Computed properties of Ba2SnS4 (Ama2)

This crystal was modelled from Sr2SnS4 (Ama2) by replacing Sr by Ba.

How was it computed?
Structure relaxed by PBE in the program Quantum ESPRESSO. Also run on that structure: the hybrid HSE06@PBE (GPAW). Relaxed separately: the machine-learned potential PET-MAD-S 1.6.

Computing times, on virtual CPUs of a shared server
Method | k-points | One run
PBE (Quantum ESPRESSO) | 3×5×5 | 4.1 min on 4 CPUs
HSE06@PBE (GPAW) | 2×3×3 | not given
PET-MAD-S 1.6 | n/a | under 1 s on 1 CPU
One run is the wall time to compute the 14-atom cell from scratch, at fixed geometry with those k-points, plus any analysis of its bands, orbitals and charges, which differs between methods.

The formation energy's elemental references include the S8 molecule.

What does the calculation predict?
Property | Method and value
Band gap (eV) | PBE gives 2.43, HSE06@PBE gives 3.39
Formation energy (eV/atom) | PBE gives −1.455, PET-MAD-S 1.6 gives −1.725
Volume per atom (Å³) | PBE gives 31.12, PET-MAD-S 1.6 gives 30.78
Bulk modulus (GPa) | PET-MAD-S 1.6 gives 31
Harmonic-mean electron mass (m_e) | PBE gives 0.500

In PBE the gap is direct.

What is known of its stability?
At 0 K, PET-MAD-S 1.6 finds no imaginary vibration in a supercell of 56 atoms.

Where are the atoms?
The crystal is orthorhombic (Ama2). Its primitive cell in POSCAR format:
Ba2SnS4
1.0
-10.4511 0 0
0 5.4657 -3.8138
0 -5.4657 -3.8138
S Ba Sn
8 4 2
Direct
0.4392 0.6405 0.0889
0.5608 0.0889 0.6405
0.0608 0.6405 0.0889
0.9392 0.0889 0.6405
0.25 0.3811 0.5196
0.75 0.5196 0.3811
0.75 0.9539 0.1107
0.25 0.1107 0.9539
0.5 0.2107 0.2107
0 0.2107 0.2107
0.25 0.8525 0.4829
0.75 0.4829 0.8525
0.25 0.4572 0.9033
0.75 0.9033 0.4572